BaSrPCl (R3m)

The starting structure is a calculated one from the Alexandria database (agm005201653).

r2SCAN: meta-GGA DFT (VASP), gave the structure
HSE06: hybrid DFT (VASP), relaxed for itself

Computing times, on virtual CPUs of a shared Intel Xeon server
Method | k-points | One run
r2SCAN (VASP) | 7×7×7 | not given
GLLB-SC (GPAW) | 7×7×7 | 7.2 min on 2 CPUs
TASK (GPAW) | 7×7×7 | 6.2 min on 4 CPUs
DD-PBE0 (VASP) | 4×4×4 | not given
HSE06 (VASP) | 4×4×4 | not given
One run is the wall time to compute the 4-atom cell from scratch, at fixed geometry with those k-points, plus any analysis of its bands, orbitals and charges, which differs between methods. One run of DD-PBE0 (VASP) leaves out the run for its permittivity. Semilocal runs correct the energies, forces and stresses of HSE06 (VASP) for a coarse k-mesh, and a single run's time leaves them out.

The formation energy's elemental references include orthorhombic P. For the thermal conductivity, force constants were fitted to randomly displaced supercells, with k-meshes of their own, for the phonons' Boltzmann equation with three-phonon, four-phonon and isotope scattering. The crystal is perfect, ordered and at its 0 K volume, and conduction and scattering by electrons are left out. With r2SCAN or PBEsol, half of about 90 measured crystals came within a fifth and nine in ten within a factor of 2, not counting the softest and most anharmonic, for which no value is given. Heat that tunnels between modes is added, by Wigner's formula. Where no program gave Born charges under r2SCAN, PBEsol's were used, which in eleven tests changed a value by up to 4%. Where vibrations are sensitive to thermal motion, as here, PBEsol has typically come out a sixth too low. A random alloy can conduct several times less than an ordered one, and tens of times less if its masses differ widely. A learned potential lacks long-range dipole forces, and is typically 10 to 25% from DFT. The HSE06 k-mesh is coarse, which can put its gap about 0.05 eV off.

Trigonal, R3m (No. 160, hexagonal axes), with a = 4.539 Å, c = 22.037 Å
P 3a (0, 0, 0.7439)
Cl 3a (0, 0, 0.2348)
Sr 3a (0, 0, 0.4799)
Ba 3a (0, 0, 0.9993)

Method | Band gap (eV) | Formation energy (eV/atom) | Volume per atom (Å³) | Mean lattice thermal conductivity at 300 K (W/(m K))
r2SCAN | 1.63 | −1.942 | 32.77 | 1.68
HSE06 | 2.15 | −1.813 | 32.92 | n/a

In r2SCAN the gap is nearly direct; the valence edge is mainly P p; the conduction edge is mainly Sr d and Ba d. GLLB-SC in the program GPAW disagrees on the band gap, giving 3.23 eV. PBEsol+D3(BJ) in the program GPAW disagrees on the volume per atom, giving 30.21 Å³.

At 0 K, r2SCAN finds no imaginary vibration at the zone centre.